Relaxed structures: CrIr3

In CrIr3, every Ir atom was replaced by Al or Rh. Each began in the structure of CrIr3, and the atoms and the lattice relaxed within its symmetry.

CrAl3 (Pm-3m), spin-polarized, relaxed in PBE (GPAW):
{"group": "Pm-3m", "cell": {"a": 3.902}, "sites": [["Al", "3c", 0, 0.5, 0.5], ["Cr", "1a", 0, 0, 0]]}

CrAl3 (Pm-3m), spin-polarized, relaxed in PBEsol (VASP):
{"group": "Pm-3m", "cell": {"a": 3.867}, "sites": [["Al", "3c", 0, 0.5, 0.5], ["Cr", "1a", 0, 0, 0]]}

CrAl3 (Pm-3m), spin-polarized, relaxed in r2SCAN (VASP):
{"group": "Pm-3m", "cell": {"a": 3.893}, "sites": [["Al", "3c", 0, 0.5, 0.5], ["Cr", "1a", 0, 0, 0]]}

CrRh3 (Pm-3m), spin-polarized, relaxed in PBE (GPAW):
{"group": "Pm-3m", "cell": {"a": 3.797}, "sites": [["Cr", "1a", 0, 0, 0], ["Rh", "3c", 0, 0.5, 0.5]]}

CrAl3 (Pm-3m), held on the lattice of CrIr3, spin-polarized, relaxed in PBE (GPAW):
{"group": "Pm-3m", "cell": {"a": 3.815}, "sites": [["Al", "3c", 0, 0.5, 0.5], ["Cr", "1a", 0, 0, 0]]}

CrAl3 (Pm-3m), held on the lattice of CrIr3, spin-polarized, relaxed in PBEsol (VASP):
{"group": "Pm-3m", "cell": {"a": 3.779}, "sites": [["Al", "3c", 0, 0.5, 0.5], ["Cr", "1a", 0, 0, 0]]}

CrAl3 (Pm-3m), held on the lattice of CrIr3, spin-polarized, relaxed in r2SCAN (VASP):
{"group": "Pm-3m", "cell": {"a": 3.813}, "sites": [["Al", "3c", 0, 0.5, 0.5], ["Cr", "1a", 0, 0, 0]]}
